Relaxed structures: NaMgF3

The amount of Ga in NaMgF3 was varied, by putting it in place of one Mg atom in cells of 30 and 20 atoms. In each cell the atoms and the lattice relaxed.

Ga substituting for Mg in NaMgF3 (Cmcm), 16.7% Ga, spin-polarized, relaxed in PBEsol (GPAW):
{"group": "C2/m", "cell": {"a": 10.127, "b": 9.107, "c": 7.417, "beta": 90.06}, "sites": [["F", "4i", 0.0814, 0, 0.7414], ["F", "4i", 0.1256, 0.5, 0.4437], ["F", "4i", 0.1258, 0.5, 0.0573], ["F", "8j", 0.0715, 0.3332, 0.7494], ["F", "8j", 0.1249, 0.1668, 0.4402], ["F", "8j", 0.1312, 0.1768, 0.0594], ["Ga", "2a", 0, 0, 0], ["Mg", "2c", 0, 0, 0.5], ["Mg", "4g", 0, 0.3361, 0], ["Mg", "4h", 0, 0.3334, 0.5], ["Na", "4i", 0.2411, 0.5, 0.7499], ["Na", "8j", 0.2454, 0.1681, 0.7465]]}
